Computed properties of Mg2Cu3S4Te (R3m)

This crystal was derived from Mg2Zn3S4Te (R3m; itself made from ZnS by substitution) by replacing Zn by Cu.

Method
Our DFT code relaxed the cell in r2SCAN, with our DFT code's soft PAW datasets, plane waves to 500 eV, Gaussian smearing of 0.1 eV. A copy was also relaxed with the hybrid HSE06 (our DFT code) and PBEsol (our DFT code).

Computing times, on virtual CPUs of a shared AMD EPYC server
Method | k-points | One run
r2SCAN (our DFT code) | 9×9×9 | 3.3 min on 1 CPU
PBEsol (our DFT code) | 9×9×9 | 2.3 min on 1 CPU
r2SCAN+SOC (our DFT code) | 9×9×9 | 3.5 min on 4 CPUs
HLE17 (VASP) | 9×9×9 | not given
HSE06 (our DFT code) | 9×9×9 | 90 s on 16 CPUs
One run is the wall time to compute the 10-atom cell from scratch, at fixed geometry with those k-points, plus any analysis of its bands, orbitals and charges, which differs between methods.

The formation energy's elemental references include the S8 molecule. HSE06 tends to make a metal's bands too wide and its moments too large, so a GGA is often nearer to measurement. The density of states is a broadened average over interpolated bands, and can be 20% or more from the value at the Fermi level itself.

Structure
data_Mg2Cu3S4Te
_symmetry_space_group_name_H-M 'R3m'
_symmetry_Int_Tables_number 160
_cell_length_a 3.839
_cell_length_b 3.839
_cell_length_c 49.185
_cell_angle_alpha 90
_cell_angle_beta 90
_cell_angle_gamma 120
loop_
_atom_site_label
_atom_site_fract_x
_atom_site_fract_y
_atom_site_fract_z
Mg1 0 0 0.7439
Mg2 0 0 0.9862
S1 0 0 0.0937
S2 0 0 0.4882
S3 0 0 0.2135
S4 0 0 0.9382
Cu1 0 0 0.1409
Cu2 0 0 0.5338
Cu3 0 0 0.2594
Te1 0 0 0.6854

Properties
Method | Formation energy (eV/atom) | Volume per atom (Å³) | Density of states at E_F (states/eV per atom) | Highest phonon at Γ (cm⁻¹)
r2SCAN | −0.596 | 20.93 | 0.64 | 405
HSE06 | −0.464 | 21.15 | 0.50 | n/a
PBEsol | −0.474 | 20.41 | 0.62 | 402

It has no band gap in r2SCAN, and the states at the Fermi level are mainly S p and Cu d. It has none in HSE06 either.

Stability
At 0 K, r2SCAN finds no imaginary vibration at the zone centre, though PBEsol finds a vibration that is very soft or unstable.